Relaxed structures: Zn6S5Te

In Zn6S5Te, one S atom in 20 (site 3 of 3) was replaced by P, Cl or Se. All runs used one cell of 48 atoms, in which the atoms and the lattice relaxed.

Zn6S5Te (R3), relaxed in HSE06:
{"group": "R3", "cell": {"a": 6.784, "c": 19.262}, "sites": [["S", "3a", 0, 0, 0.2117], ["S", "3a", 0, 0, 0.873], ["S", "9b", 0.0066, 0.3396, 0.7082], ["Te", "3a", 0, 0, 0.5409], ["Zn", "3a", 0, 0, 0.337], ["Zn", "3a", 0, 0, 0.6751], ["Zn", "3a", 0, 0, 0.9966], ["Zn", "9b", 0.0305, 0.3383, 0.8304]]}

P substituting for S (site 3 of 3) in Zn6S5Te (R3), 1 in 20, spin-polarized, relaxed in r2SCAN:
{"group": "R3", "cell": {"a": 13.453, "c": 19.232}, "sites": [["P", "3a", 0, 0, 0.7873], ["S", "3a", 0, 0, 0.1267], ["S", "9b", 0.0005, 0.4995, 0.788], ["S", "9b", 0.0007, 0.5009, 0.1264], ["S", "9b", 0.0032, 0.8334, 0.2915], ["S", "9b", 0.0036, 0.334, 0.2916], ["S", "9b", 0.1645, 0.164, 0.9594], ["S", "9b", 0.1663, 0.6701, 0.2901], ["Te", "3a", 0, 0, 0.4582], ["Te", "9b", 0.0014, 0.5015, 0.4591], ["Zn", "3a", 0, 0, 0.0031], ["Zn", "3a", 0, 0, 0.3245], ["Zn", "3a", 0, 0, 0.6667], ["Zn", "9b", 0.0002, 0.4997, 0.6631], ["Zn", "9b", 0.0015, 0.5014, 0.3251], ["Zn", "9b", 0.0146, 0.3465, 0.1698], ["Zn", "9b", 0.0154, 0.846, 0.17], ["Zn", "9b", 0.1537, 0.6699, 0.1696], ["Zn", "9b", 0.1618, 0.1466, 0.8377], ["Zn", "9b", 0.1667, 0.8323, 0.3365]]}

P substituting for S (site 3 of 3) in Zn6S5Te (R3), 1 in 20, spin-polarized, relaxed in PBEsol:
{"group": "R3", "cell": {"a": 13.36, "c": 19.102}, "sites": [["P", "3a", 0, 0, 0.787], ["S", "3a", 0, 0, 0.1266], ["S", "9b", 0.0006, 0.4995, 0.7876], ["S", "9b", 0.0007, 0.501, 0.1264], ["S", "9b", 0.0033, 0.8333, 0.2915], ["S", "9b", 0.0037, 0.3339, 0.2916], ["S", "9b", 0.1645, 0.1639, 0.9595], ["S", "9b", 0.1665, 0.6701, 0.2902], ["Te", "3a", 0, 0, 0.4582], ["Te", "9b", 0.0018, 0.5019, 0.4593], ["Zn", "3a", 0, 0, 0.0033], ["Zn", "3a", 0, 0, 0.3243], ["Zn", "3a", 0, 0, 0.6661], ["Zn", "9b", 0.0002, 0.4996, 0.6628], ["Zn", "9b", 0.0016, 0.5013, 0.3252], ["Zn", "9b", 0.0148, 0.3465, 0.1698], ["Zn", "9b", 0.0155, 0.8461, 0.17], ["Zn", "9b", 0.1536, 0.6702, 0.1695], ["Zn", "9b", 0.1619, 0.1462, 0.838], ["Zn", "9b", 0.1667, 0.8323, 0.3367]]}

P substituting for S (site 3 of 3) in Zn6S5Te (R3), 1 in 20, spin-polarized, relaxed in HSE06:
{"group": "R3", "cell": {"a": 13.546, "c": 19.348}, "sites": [["P", "3a", 0, 0, 0.7863], ["S", "3a", 0, 0, 0.1272], ["S", "9b", 0.0003, 0.5006, 0.1264], ["S", "9b", 0.0009, 0.4999, 0.788], ["S", "9b", 0.003, 0.8332, 0.2916], ["S", "9b", 0.0036, 0.3339, 0.2916], ["S", "9b", 0.1646, 0.1639, 0.96], ["S", "9b", 0.1662, 0.6701, 0.29], ["Te", "3a", 0, 0, 0.4582], ["Te", "9b", 0.0025, 0.5014, 0.4591], ["Zn", "3a", 0, 0, 0.0035], ["Zn", "3a", 0, 0, 0.3246], ["Zn", "3a", 0, 0, 0.6647], ["Zn", "9b", 0.0001, 0.4995, 0.6631], ["Zn", "9b", 0.002, 0.5015, 0.325], ["Zn", "9b", 0.015, 0.8454, 0.1701], ["Zn", "9b", 0.0151, 0.3468, 0.1698], ["Zn", "9b", 0.1538, 0.6698, 0.1691], ["Zn", "9b", 0.1628, 0.1473, 0.8385], ["Zn", "9b", 0.1667, 0.8322, 0.3363]]}

Cl substituting for S (site 3 of 3) in Zn6S5Te (R3), 1 in 20, relaxed in r2SCAN:
{"group": "R3", "cell": {"a": 13.56, "c": 19.246}, "sites": [["Cl", "3a", 0, 0, 0.7977], ["S", "3a", 0, 0, 0.1282], ["S", "9b", 0, 0.8369, 0.9616], ["S", "9b", 0.0017, 0.5005, 0.7887], ["S", "9b", 0.0024, 0.8335, 0.2927], ["S", "9b", 0.0032, 0.3335, 0.2925], ["S", "9b", 0.1607, 0.6695, 0.2897], ["S", "9b", 0.1659, 0.3345, 0.4596], ["Te", "3a", 0, 0, 0.4608], ["Te", "9b", 0.0008, 0.4994, 0.4593], ["Zn", "3a", 0, 0, 0.0051], ["Zn", "3a", 0, 0, 0.3248], ["Zn", "3a", 0, 0, 0.6249], ["Zn", "9b", 0.0002, 0.4994, 0.3249], ["Zn", "9b", 0.001, 0.5006, 0.0022], ["Zn", "9b", 0.0142, 0.8458, 0.1706], ["Zn", "9b", 0.0162, 0.3463, 0.171], ["Zn", "9b", 0.1503, 0.669, 0.1676], ["Zn", "9b", 0.1669, 0.3342, 0.9972], ["Zn", "9b", 0.1707, 0.6797, 0.5087]]}

Cl substituting for S (site 3 of 3) in Zn6S5Te (R3), 1 in 20, relaxed in PBEsol:
{"group": "R3", "cell": {"a": 13.47, "c": 19.115}, "sites": [["Cl", "3a", 0, 0, 0.7973], ["S", "3a", 0, 0, 0.1284], ["S", "9b", 0.0017, 0.5005, 0.7884], ["S", "9b", 0.0026, 0.8334, 0.2928], ["S", "9b", 0.0032, 0.3333, 0.2926], ["S", "9b", 0.1609, 0.6695, 0.2897], ["S", "9b", 0.163, 0.163, 0.9619], ["S", "9b", 0.1658, 0.3348, 0.4596], ["Te", "3a", 0, 0, 0.4609], ["Te", "9b", 0.0007, 0.4993, 0.4594], ["Zn", "3a", 0, 0, 0.0055], ["Zn", "3a", 0, 0, 0.3246], ["Zn", "3a", 0, 0, 0.6229], ["Zn", "9b", 0.0002, 0.4993, 0.3248], ["Zn", "9b", 0.0008, 0.5003, 0.0025], ["Zn", "9b", 0.0146, 0.8458, 0.1708], ["Zn", "9b", 0.0165, 0.3465, 0.1711], ["Zn", "9b", 0.1498, 0.6689, 0.1675], ["Zn", "9b", 0.1669, 0.3341, 0.9969], ["Zn", "9b", 0.1716, 0.6797, 0.5087]]}

Cl substituting for S (site 3 of 3) in Zn6S5Te (R3), 1 in 20, relaxed in HSE06:
{"group": "R3", "cell": {"a": 13.636, "c": 19.467}, "sites": [["Cl", "3a", 0, 0, 0.7998], ["S", "3a", 0, 0, 0.1278], ["S", "9b", 0.0003, 0.3363, 0.9587], ["S", "9b", 0.0013, 0.5003, 0.789], ["S", "9b", 0.0025, 0.8328, 0.292], ["S", "9b", 0.1628, 0.6693, 0.2891], ["S", "9b", 0.1642, 0.1635, 0.9616], ["S", "9b", 0.1662, 0.3345, 0.4595], ["Te", "3a", 0, 0, 0.4592], ["Te", "9b", 0.0012, 0.4994, 0.4589], ["Zn", "3a", 0, 0, 0.005], ["Zn", "3a", 0, 0, 0.3237], ["Zn", "3a", 0, 0, 0.6269], ["Zn", "9b", 0.0007, 0.4999, 0.0021], ["Zn", "9b", 0.0011, 0.499, 0.3251], ["Zn", "9b", 0.014, 0.8455, 0.1706], ["Zn", "9b", 0.0161, 0.3465, 0.1711], ["Zn", "9b", 0.1511, 0.6688, 0.1674], ["Zn", "9b", 0.1671, 0.3344, 0.9977], ["Zn", "9b", 0.1694, 0.6795, 0.5095]]}

Se substituting for S (site 3 of 3) in Zn6S5Te (R3), 1 in 20, relaxed in r2SCAN:
{"group": "R3", "cell": {"a": 13.504, "c": 19.208}, "sites": [["S", "3a", 0, 0, 0.1267], ["S", "9b", 0.0004, 0.4996, 0.7882], ["S", "9b", 0.002, 0.5009, 0.1266], ["S", "9b", 0.0034, 0.8337, 0.2916], ["S", "9b", 0.0035, 0.3338, 0.2919], ["S", "9b", 0.1644, 0.1642, 0.9596], ["S", "9b", 0.1657, 0.6701, 0.2907], ["Se", "3a", 0, 0, 0.7876], ["Te", "3a", 0, 0, 0.4586], ["Te", "9b", 0.1672, 0.3346, 0.7927], ["Zn", "3a", 0, 0, 0.0032], ["Zn", "3a", 0, 0, 0.3246], ["Zn", "3a", 0, 0, 0.6582], ["Zn", "9b", 0.0001, 0.5, 0.0033], ["Zn", "9b", 0.0009, 0.5005, 0.3254], ["Zn", "9b", 0.0152, 0.3465, 0.17], ["Zn", "9b", 0.0159, 0.8471, 0.1696], ["Zn", "9b", 0.1545, 0.6702, 0.169], ["Zn", "9b", 0.1667, 0.3338, 0.9968], ["Zn", "9b", 0.1702, 0.1566, 0.8383]]}

Se substituting for S (site 3 of 3) in Zn6S5Te (R3), 1 in 20, relaxed in PBEsol:
{"group": "R3", "cell": {"a": 13.413, "c": 19.08}, "sites": [["S", "3a", 0, 0, 0.1267], ["S", "9b", 0.0005, 0.4996, 0.7879], ["S", "9b", 0.0021, 0.501, 0.1266], ["S", "9b", 0.0035, 0.8336, "7/24"], ["S", "9b", 0.0035, 0.3338, 0.292], ["S", "9b", 0.1643, 0.1641, 0.9598], ["S", "9b", 0.1657, 0.6702, 0.2907], ["Se", "3a", 0, 0, 0.7872], ["Te", "3a", 0, 0, 0.4587], ["Te", "9b", 0.1672, 0.3345, 0.7928], ["Zn", "3a", 0, 0, 0.0034], ["Zn", "3a", 0, 0, 0.3245], ["Zn", "3a", 0, 0, 0.6576], ["Zn", "9b", 0.0001, 0.5, 0.0035], ["Zn", "9b", 0.001, 0.5005, 0.3254], ["Zn", "9b", 0.0155, 0.3467, 0.1701], ["Zn", "9b", 0.0162, 0.8472, 0.1697], ["Zn", "9b", 0.1543, 0.6705, 0.169], ["Zn", "9b", 0.1667, 0.3339, 0.9965], ["Zn", "9b", 0.1702, 0.1563, 0.8385]]}

Se substituting for S (site 3 of 3) in Zn6S5Te (R3), 1 in 20, relaxed in HSE06:
{"group": "R3", "cell": {"a": 13.596, "c": 19.306}, "sites": [["S", "3a", 0, 0, 0.1266], ["S", "9b", 0.0004, 0.4996, 0.7884], ["S", "9b", 0.0019, 0.5009, 0.1266], ["S", "9b", 0.0033, 0.8337, 0.2917], ["S", "9b", 0.0033, 0.3338, 0.292], ["S", "9b", 0.1645, 0.1643, 0.9597], ["S", "9b", 0.1657, 0.67, 0.2908], ["Se", "3a", 0, 0, 0.7878], ["Te", "3a", 0, 0, 0.4587], ["Te", "9b", 0.1672, 0.3346, 0.7928], ["Zn", "3a", 0, 0, 0.0029], ["Zn", "3a", 0, 0, 0.3247], ["Zn", "3a", 0, 0, 0.6582], ["Zn", "9b", 0.0001, 0.5, 0.003], ["Zn", "9b", 0.0009, 0.5005, 0.3255], ["Zn", "9b", 0.015, 0.3464, 0.1699], ["Zn", "9b", 0.0157, 0.847, 0.1695], ["Zn", "9b", 0.1546, 0.6701, 0.1689], ["Zn", "9b", 0.1667, 0.3338, 0.9967], ["Zn", "9b", 0.1701, 0.1567, 0.8382]]}
